Relaxed structures: HgZnSiSe4

Superlattices of HgZnSiSe4 and HgZnSiS4 were built with (001) interfaces. Each has n planes of Se and then n of S, and n was varied. Indices refer to the conventional cell of the ordered crystal (I-4). Each stands free: its atoms and lattice relaxed, so the two kinds of layer share one in-plane lattice. The two pure crystals are given unstrained, in the same structure.

HgZnSiS4 (I-4), relaxed in PBEsol (GPAW):
{"group": "I-4", "cell": {"a": 5.155, "c": 11.179}, "sites": [["Hg", "2c", 0, 0.5, 0.25], ["S", "8g", 0.2026, 0.2633, 0.6162], ["Si", "2b", 0, 0, 0.5], ["Zn", "2a", 0, 0, 0]]}
